Relaxed structures: K3NaSe2O8

In K3NaSe2O8, a fraction x of the Se atoms was replaced by Te. Every composition used one cell of 14 atoms with 2 of these sites, and the atoms and the lattice relaxed.

K3NaSe2O8 (P-3m1), relaxed in r2SCAN+rVV10:
{"group": "P-3m1", "cell": {"a": 5.783, "c": 7.418}, "sites": [["K", "1b", 0, 0, 0.5], ["K", "2d", "1/3", "2/3", 0.1589], ["Na", "1a", 0, 0, 0], ["O", "2d", "1/3", "2/3", 0.5004], ["O", "6i", 0.1797, 0.3594, 0.801], ["Se", "2d", "1/3", "2/3", 0.7198]]}

K3NaTeSeO8 (P3m1), unstable to distortion according to a learned potential, relaxed in PBEsol:
{"group": "P3m1", "cell": {"a": 5.967, "c": 7.594}, "sites": [["K", "1a", 0, 0, 0.5028], ["K", "1b", "1/3", "2/3", 0.1568], ["K", "1c", "2/3", "1/3", 0.8448], ["Na", "1a", 0, 0, 0.9915], ["O", "1b", "1/3", "2/3", 0.5004], ["O", "1c", "2/3", "1/3", 0.5242], ["O", "3d", 0.1831, 0.3663, 0.7965], ["O", "3d", 0.3386, 0.1693, 0.1955], ["Se", "1b", "1/3", "2/3", 0.7171], ["Te", "1c", "2/3", "1/3", 0.2864]]}

K3NaTeSeO8 (P3m1), unstable to distortion according to a learned potential, relaxed in r2SCAN+rVV10:
{"group": "P3m1", "cell": {"a": 5.886, "c": 7.527}, "sites": [["K", "1a", 0, 0, 0.503], ["K", "1b", "1/3", "2/3", 0.1517], ["K", "1c", "2/3", "1/3", 0.8509], ["Na", "1a", 0, 0, 0.9905], ["O", "1b", "1/3", "2/3", 0.4981], ["O", "1c", "2/3", "1/3", 0.5274], ["O", "3d", 0.1823, 0.3645, 0.7958], ["O", "3d", 0.3373, 0.1686, 0.1956], ["Se", "1b", "1/3", "2/3", 0.7156], ["Te", "1c", "2/3", "1/3", 0.2885]]}

K3NaTe2O8 (P-3m1), unstable to distortion according to a learned potential, relaxed in r2SCAN+rVV10:
{"group": "P-3m1", "cell": {"a": 5.973, "c": 7.633}, "sites": [["K", "1b", 0, 0, 0.5], ["K", "2d", "1/3", "2/3", 0.1449], ["Na", "1a", 0, 0, 0], ["O", "2d", "1/3", "2/3", 0.4711], ["O", "6i", 0.1708, 0.3416, 0.7996], ["Te", "2d", "1/3", "2/3", 0.7081]]}
